ZrGe3S2Se6 (P1)

This crystal was derived from Sn2SSe3 (P-1) by replacing Sn by Zr, then replacing 75% of the Zr by Ge in an ordered pattern.

How was it computed?
The geometry is from rev-vdW-DF2 (VASP, 500 eV cutoff). Single-point runs followed with r2SCAN+D3(BJ) (GPAW).

Computing times, on virtual CPUs of a shared Intel Xeon server
Method | k-points | One run
rev-vdW-DF2 (VASP) | 5×5×5 | not given
r2SCAN+D3(BJ) (GPAW) | 5×5×5 | 9.4 min on 8 CPUs
HSE06+D3(BJ) (VASP) | 3×3×3 | not given
One run is the wall time to compute the 12-atom cell from scratch, at fixed geometry with those k-points, plus any analysis of its bands, orbitals and charges, which differs between methods.

The formation energy's elemental references include the S8 molecule. The density of states is a broadened average over interpolated bands, and can be 20% or more from the value at the Fermi level itself.

Where are the atoms?
The crystal is triclinic (P1). Its primitive cell in fractional coordinates:
a, b, c = 6.224, 7.326, 7.323 Å; α, β, γ = 61.06°, 73.03°, 87.61°
S 0.2666 0.886 0.4796
S 0.7637 0.1521 0.4752
Se 0.256 0.8706 0.0054
Se 0.7301 0.1078 0.0166
Se 0.2553 0.3833 0.5162
Se 0.7475 0.6386 0.5008
Se 0.2479 0.3679 0.0013
Se 0.7419 0.6315 0.9928
Ge 0.0114 0 0.2659
Ge 0.9538 0.451 0.7867
Ge 0.013 0.5115 0.2479
Zr 0.0126 0.9997 0.7116

What does the calculation predict?
Formation energy (eV/atom): rev-vdW-DF2 gives −0.434
Volume per atom (Å³): rev-vdW-DF2 gives 23.13
Density of states within 0.4 eV of E_F (states/eV per atom): rev-vdW-DF2 gives 0.38, r2SCAN+D3(BJ) gives 0.28

It has no band gap in rev-vdW-DF2, and the states at the Fermi level are mainly Se p.